Relaxed structures: SrScP

The outermost plane of Sc on both faces of a (100) film of SrScP was replaced by Y, Zr or Sn. The film has 15 atoms in its cell. They relaxed, at the in-plane lattice that an earlier step gave it.

A (100) film of SrScP, about 10 Å thick (on the ordered crystal's own axes), relaxed in PBEsol:
15
Lattice="4.1571 0 0 0 9.4289 0 0 0 21.3227" pbc="T T F"
Sc 0 9.279 6.287
P 2.079 7.842 6.591
Sr 2.079 3.065 6.712
P 0 1.58 8.505
Sc 2.079 0.024 8.584
Sr 0 6.478 8.551
Sc 0 0.004 10.661
Sr 2.079 2.99 10.661
P 2.079 7.809 10.661
Sc 2.079 0.024 12.739
P 0 1.58 12.817
Sr 0 6.478 12.772
Sr 2.079 3.065 14.611
P 2.079 7.842 14.732
Sc 0 9.279 15.035

A (100) film of SrScP, about 10 Å thick (on the ordered crystal's own axes), with Y for the outermost Sc, relaxed in PBEsol:
15
Lattice="4.1571 0 0 0 9.4289 0 0 0 21.7486" pbc="T T F"
Y 0 9.307 6.249
P 2.079 7.721 6.836
Sr 2.079 3.151 6.962
P 0 1.566 8.684
Sc 2.079 0.004 8.761
Sr 0 6.47 8.811
Sc 0 0.043 10.874
Sr 2.079 2.999 10.874
P 2.079 7.859 10.874
Sr 0 6.47 12.938
Sc 2.079 0.004 12.988
P 0 1.566 13.065
Sr 2.079 3.151 14.787
P 2.079 7.721 14.913
Y 0 9.307 15.499

A (100) film of SrScP, about 10 Å thick (on the ordered crystal's own axes), with Zr for the outermost Sc, relaxed in PBEsol:
15
Lattice="4.1571 0 0 0 9.4289 0 0 0 21.7486" pbc="T T F"
Zr 0 9.312 6.632
Sr 2.079 2.935 6.842
P 2.079 7.887 6.768
Sc 2.079 0.062 8.83
P 0 1.622 8.756
Sr 0 6.482 8.755
Sr 2.079 2.979 10.874
P 2.079 7.77 10.874
Sc 0 9.418 10.874
Sc 2.079 0.062 12.919
P 0 1.622 12.993
Sr 0 6.482 12.994
Sr 2.079 2.935 14.906
P 2.079 7.887 14.981
Zr 0 9.312 15.117

A (100) film of SrScP, about 10 Å thick (on the ordered crystal's own axes), with Sn for the outermost Sc, relaxed in PBEsol:
15
Lattice="4.1571 0 0 0 9.4289 0 0 0 21.7486" pbc="T T F"
Sn 0 0.091 6.26
P 2.079 7.828 6.741
Sr 2.079 3.013 6.868
P 0 1.52 8.721
Sr 0 6.442 8.734
Sc 2.079 9.39 8.723
Sr 2.079 3.017 10.874
P 2.079 7.806 10.874
Sc 0 9.376 10.874
P 0 1.52 13.027
Sr 0 6.442 13.015
Sc 2.079 9.39 13.025
Sr 2.079 3.013 14.88
P 2.079 7.828 15.007
Sn 0 0.091 15.489
